Relaxed structures: BaFeCoP2

One point defect at a time was put into BaFeCoP2: Co-on-Fe antisite; Ba vacancy. The perfect cell has 25 atoms. Its lattice was held, and the atoms relaxed.

A neutral Co-on-Fe antisite in BaFeCoP2 (I-4m2), 25-atom cell, relaxed in r2SCAN:
{"group": "I-4", "cell": {"a": 8.364, "c": 12.593}, "sites": [["Ba", "2b", 0, 0, 0.5], ["Ba", "8g", 0.1002, 0.3005, 0.0008], ["Co", "2c", 0, 0.5, 0.25], ["Co", "2d", 0, 0.5, 0.75], ["Co", "8g", 0.0998, 0.7987, 0.2498], ["Fe", "8g", 0.0991, 0.8003, 0.7497], ["P", "4e", 0, 0, 0.1593], ["P", "8g", 0.1009, 0.2974, 0.3408], ["P", "8g", 0.101, 0.3004, 0.6596]]}

A neutral Co-on-Fe antisite in BaFeCoP2 (I-4m2), 25-atom cell, relaxed in PBEsol:
{"group": "I-4", "cell": {"a": 8.305, "c": 12.379}, "sites": [["Ba", "2b", 0, 0, 0.5], ["Ba", "8g", 0.1, 0.3004, 0.0006], ["Co", "2c", 0, 0.5, 0.25], ["Co", "2d", 0, 0.5, 0.75], ["Co", "8g", 0.0998, 0.7988, 0.2498], ["Fe", "8g", 0.0992, 0.8003, 0.7496], ["P", "4e", 0, 0, 0.1571], ["P", "8g", 0.1007, 0.2977, 0.343], ["P", "8g", 0.1009, 0.3003, 0.6574]]}

A neutral Ba vacancy in BaFeCoP2 (I-4m2), 25-atom cell, relaxed in r2SCAN:
{"group": "I-4", "cell": {"a": 8.364, "c": 12.593}, "sites": [["Ba", "8g", 0.1248, 0.3085, 0.5001], ["Co", "2c", 0, 0.5, 0.25], ["Co", "8g", 0.0999, 0.8004, 0.7487], ["Fe", "2d", 0, 0.5, 0.75], ["Fe", "8g", 0.0995, 0.8006, 0.251], ["P", "4e", 0, 0, 0.3418], ["P", "8g", 0.0995, 0.2996, 0.8387], ["P", "8g", 0.0998, 0.2998, 0.1612]]}

A neutral Ba vacancy in BaFeCoP2 (I-4m2), 25-atom cell, relaxed in PBEsol:
{"group": "I-4", "cell": {"a": 8.305, "c": 12.379}, "sites": [["Ba", "8g", 0.1211, 0.3072, 0.5], ["Co", "2c", 0, 0.5, 0.25], ["Co", "8g", 0.0999, 0.8003, 0.7488], ["Fe", "2d", 0, 0.5, 0.75], ["Fe", "8g", 0.0995, 0.8005, 0.2509], ["P", "4e", 0, 0, 0.3438], ["P", "8g", 0.0995, 0.2996, 0.8412], ["P", "8g", 0.0999, 0.2998, 0.1586]]}
